Trigonal AlNiF6 from first principles

This crystal was modelled from CrNiF6 (R-3) by replacing Cr by Al.

Structure relaxed by r2SCAN in our DFT code. Also run on that structure: PBEsol+SOC (VASP). Relaxed separately: the hybrid HSE06 (our DFT code) and PBEsol (our DFT code).

Computing times, on virtual CPUs of a shared AMD EPYC server
Method | k-points | One run
r2SCAN (our DFT code) | 9×9×9 | 89 s on 1 CPU
PBEsol (our DFT code) | 9×9×9 | 63 s on 1 CPU
PBEsol+SOC (VASP) | 9×9×9 | not given
rMS-RPBEl (VASP) | 9×9×9 | not given
LAK (VASP) | 9×9×9 | not given
HSE06 (our DFT code) | 9×9×9 | 76 s on 12 CPUs
HSE06 (VASP) | 5×5×5 | not given
PBEsol+DMFT (w2dynamics) | 10×10×10 | not given
One run is the wall time to compute the 8-atom cell from scratch, at fixed geometry with those k-points, plus any analysis of its bands, orbitals and charges, which differs between methods. DMFT's k-points and times are for primitive cells, which can have fewer atoms, and one run covers its bands and all the iterations of its loop.

The density of states is a broadened average over interpolated bands, and can be 20% or more from the value at the Fermi level itself. Bulk AlNiF6 was computed with parallel spins. At its relaxed geometry under PBEsol, the lower of two antiparallel starts ends within 15 meV per magnetic atom, so the true order is left open.

data_AlNiF6
_symmetry_space_group_name_H-M 'R-3'
_symmetry_Int_Tables_number 148
_cell_length_a 4.863
_cell_length_b 4.863
_cell_length_c 12.783
_cell_angle_alpha 90
_cell_angle_beta 90
_cell_angle_gamma 120
loop_
_atom_site_label
_atom_site_fract_x
_atom_site_fract_y
_atom_site_fract_z
F1 0.0093 0.3877 0.2479
Al1 0 0 0.5
Ni1 0 0 0

At 0 K, r2SCAN finds no imaginary vibration at the zone centre, though PBEsol finds it unstable against strain.

Property | r2SCAN | HSE06 | PBEsol | PBEsol+SOC
Band gap (eV) | 0.79 | 3.38 | 0.00 | 0.00
Formation energy (eV/atom) | −2.851 | −2.814 | −2.478 | n/a
Spin moment per atom (μB) | 0.38 | 0.38 | 0.37 | 0.13
Volume per atom (Å³) | 10.91 | 11.44 | 11.14 | n/a
Density of states at E_F (states/eV per atom) | n/a | n/a | 0.81 | 0.67
Highest phonon at Γ (cm⁻¹) | 648 | n/a | 623 | n/a

In r2SCAN the valence edge is mainly F p and Ni d; the conduction edge is mainly Ni d. In VASP, PBEsol converged to another spin state. Dynamical mean-field theory (PBEsol+DMFT in w2dynamics; U = 8.9 eV and J = 0.93 eV on Ni d; a static U of 12 eV on F p) describes the paramagnet at 600 K. Such results depend on U and J. The paramagnet is an insulator, but the Monte Carlo doesn't settle the size of its gap. It has unscreened d moments of up to 2.8 μB.